Magnetic moments of Cd2CrMnF10 (P21/c)

The starting structure is that of CdMnF5 (P21/c), with the Mn on one of its sites replaced by Cr.

Method
VASP relaxed the atoms and the lattice in PBE+U, with PBE PAW potentials (F, Cr_pv, Mn_pv, Cd), a 520 eV cutoff, Gaussian smearing of 0.05 eV, U = 3.7 eV on Cr d, U = 3.9 eV on Mn d and 3×4×3 k-points along the computed cell's own vectors. r2SCAN was run once at that geometry, with no U, from the same starting spins. Its potential for Cr has the 3p shell in the core. The spins are collinear and spin–orbit coupling is left out, so no moment has an orbital part. An atom's moment is the part within a sphere round it, so the atoms' moments needn't add up to the cell's. In a test, such moments on V to Ni lay typically 0.2 to 0.4 μB from measured ordered moments. In a test, a search of spin orders like the one below ended with antiparallel spins for three in four known antiferromagnets, and with parallel ones for seven in eight ferromagnets.

Computing times, on virtual CPUs of a shared server
Method | k-points | Work | Runs | Total CPU time
PBE+U (VASP) | 3×4×3 | 1 cell of 28 atoms, relaxed | 4 | 3.1 h
r2SCAN (VASP) | 3×4×3 | 1 cell of 28 atoms, fixed geometry | 1 | 2.1 h
A total includes any relaxation, mostly from another method's geometry, and further runs for band edges, spin states, other properties or references, whose cells and meshes can differ.

The PBE+U formation energy is against the pure elements, each relaxed by the same method but with no U on Cr or Mn. It includes the fitted corrections of Wang et al. (2021) that the Materials Project uses: −0.462 eV for each F, −1.999 eV for each Cr and −1.668 eV for each Mn. In a test on known compounds, such values lay typically 0.05 eV per atom from measured enthalpies, and over 0.18 in one case of ten. It doesn't show whether the crystal is stable against other compounds.

Structure
The crystal is monoclinic, P21/c (No. 14), with a = 7.877 Å, b = 6.461 Å, c = 9.048 Å, β = 115.7°. These and the sites are of the conventional cell, and the computed one has 28 atoms.

Element | Site | Position | Spin moment in PBE+U (μB) | Spin moment in r2SCAN (μB)
F | 4e | 0.0510, 0.7028, 0.0183 | 0.00 | 0.00
F | 4e | 0.2368, 0.4126, 0.4963 | 0.02 | 0.04
F | 4e | 0.5393, 0.2931, 0.0143 | −0.01 | 0.00
F | 4e | 0.1165, 0.0300, 0.2345 | 0.01 | 0.02
F | 4e | 0.3965, 0.4792, 0.2718 | 0.00 | 0.02
Cr | 2a | 0, 0, 0 | 2.92 | 2.89
Mn | 2b | 1/2, 0, 0 | 3.84 | 3.75
Cd | 4e | 0.2472, 0.4561, 0.0004 | 0.00 | 0.00

Results
Property | Method and value
Net spin moment of the 28-atom cell | PBE+U gives 14.00 μB, r2SCAN gives 14.01 μB
Formation energy | PBE+U gives −2.731 eV/atom
Volume | PBE+U gives 14.82 Å³ per atom

In PBE+U the state given has parallel spins, and a gap at the computed k-points. Its spins started with sizes of 4 μB on Cr and 5 μB on Mn. The crystal was first relaxed from a start with parallel spins, and two other patterns of signs were then tried at that geometry. The first state is the one given. The nearest other had antiparallel spins that cancel, and lay within 1 meV per atom of Cr or Mn of it, above or below. So small a difference leaves the true order open. The relaxation kept the symmetry of the atoms and their starting spins. Any distortions of under 0.02 Å were then averaged out.